Computed properties of CuGeF6 (P-3)

This crystal was built from CuSiF6 (R-3) by replacing Si by Ge, then rearranging the Ge and Cu atoms into a pattern of space group P-3. Under r2SCAN, the cell relaxed in another spin state than its last run found. The relaxed state has a net moment of 3.4 μB per cell, against 1.2, and lies 0.351 eV per cell higher. The last r2SCAN run on this cell left a force of 0.48 eV/Å, so it isn't at rest in the electronic state that this run found.

Method
The geometry is from r2SCAN (VASP, 520 eV cutoff) under symmetry constraints. Single-point runs followed with BEEF-vdW (VASP). Values from the machine-learned potential SevenNet-0 follow a separate relaxation.

Computing times, on virtual CPUs of a shared AMD EPYC server
Method | k-points | One run
r2SCAN (VASP) | 8×8×3 | not given
r2SCAN (GPAW) | 8×8×3 | 90 min on 8 CPUs
BEEF-vdW (VASP) | 8×8×3 | not given
SevenNet-0 | n/a | under 1 s on 1 CPU
One run is the wall time to compute the 24-atom cell from scratch, at fixed geometry with those k-points, plus any analysis of its bands, orbitals and charges, which differs between methods.

r2SCAN tends to overstate a metal's moments. r2SCAN often misses the gap of magnetic compounds like this one. BEEF-vdW is a GGA with nonlocal correlation for dispersion forces, fitted with surface chemistry in mind. The density of states is a broadened average over interpolated bands, and can be 20% or more from the value at the Fermi level itself. The spins were started parallel, and another order may lie lower. A review of the runs doubts the density of states, as the average over energy may be far from the value at the Fermi level itself, and can even change the other way.

Structure
The crystal is trigonal, P-3 (No. 147), with a = 4.950 Å, c = 13.681 Å. Its sites are F 6g (0.3653, 0.0443, 0.6035), 6g (0.0170, 0.3808, 0.2435), 6g (0.3325, 0.2874, 0.0817); Ge 2d (1/3, 2/3, 0.3183), 1b (0, 0, 1/2); Cu 1a (0, 0, 0), 2d (2/3, 1/3, 0.1572).

Properties
Property | Method and value
Formation energy (eV/atom) | SevenNet-0 gives −1.875
Spin moment per atom (μB) | BEEF-vdW gives 0.20
Volume per atom (Å³) | SevenNet-0 gives 13.18
Bulk modulus (GPa) | SevenNet-0 gives 20
Density of states within 0.4 eV of E_F (states/eV per atom) | BEEF-vdW gives 0.34

The hybrid HSE06 in the program VASP has no result, as it failed a test of convergence. PBEsol+DMFT in the program w2dynamics has no result, as it moved more charge than its fixed density allows.

Stability
At 0 K, SevenNet-0 finds no imaginary vibration at the zone centre. In r2SCAN another ordering, of space group R-3, lies 192 meV/atom lower.